Relaxed structures: TiW3

A uniaxial stress strained TiW3 along [001]. Positive strain is tensile. Indices refer to the conventional cell of the ordered crystal (P2/m). On the cubic axes of the simpler crystal in which Ti and W aren't told apart, [001] is of the type <311>. The atoms and the rest of the lattice relaxed, so that the only stress is the imposed one.

TiW3 (P2/m), relaxed in LDA (GPAW):
{"group": "P2/m", "cell": {"a": 2.727, "b": 4.396, "c": 5.153, "beta": 100.39}, "sites": [["Ti", "1e", 0.5, 0.5, 0], ["W", "1f", 0, 0.5, 0.5], ["W", "2m", 0.2434, 0, 0.2484]]}

TiW3 (P2/m), -1.5% uniaxial strain along [001], relaxed in LDA (GPAW):
{"group": "P2/m", "cell": {"a": 2.742, "b": 4.416, "c": 5.076, "beta": 100.23}, "sites": [["Ti", "1e", 0.5, 0.5, 0], ["W", "1f", 0, 0.5, 0.5], ["W", "2m", 0.244, 0, 0.2484]]}

TiW3 (P2/m), -0.75% uniaxial strain along [001], relaxed in LDA (GPAW):
{"group": "P2/m", "cell": {"a": 2.735, "b": 4.407, "c": 5.114, "beta": 100.32}, "sites": [["Ti", "1e", 0.5, 0.5, 0], ["W", "1f", 0, 0.5, 0.5], ["W", "2m", 0.2437, 0, 0.2484]]}

TiW3 (P2/m), +0.75% uniaxial strain along [001], relaxed in LDA (GPAW):
{"group": "P2/m", "cell": {"a": 2.721, "b": 4.386, "c": 5.191, "beta": 100.43}, "sites": [["Ti", "1e", 0.5, 0.5, 0], ["W", "1f", 0, 0.5, 0.5], ["W", "2m", 0.2432, 0, 0.2483]]}

TiW3 (P2/m), +1.5% uniaxial strain along [001], relaxed in LDA (GPAW):
{"group": "P2/m", "cell": {"a": 2.713, "b": 4.375, "c": 5.23, "beta": 100.42}, "sites": [["Ti", "1e", 0.5, 0.5, 0], ["W", "1f", 0, 0.5, 0.5], ["W", "2m", 0.2431, 0, 0.2483]]}

TiW3 (P2/m), +1.5% uniaxial strain along [001], other dimensions held, relaxed in LDA (GPAW):
{"group": "P2/m", "cell": {"a": 2.729, "b": 4.396, "c": 5.23, "beta": 100.54}, "sites": [["Ti", "1e", 0.5, 0.5, 0], ["W", "1f", 0, 0.5, 0.5], ["W", "2m", 0.2424, 0, 0.2485]]}
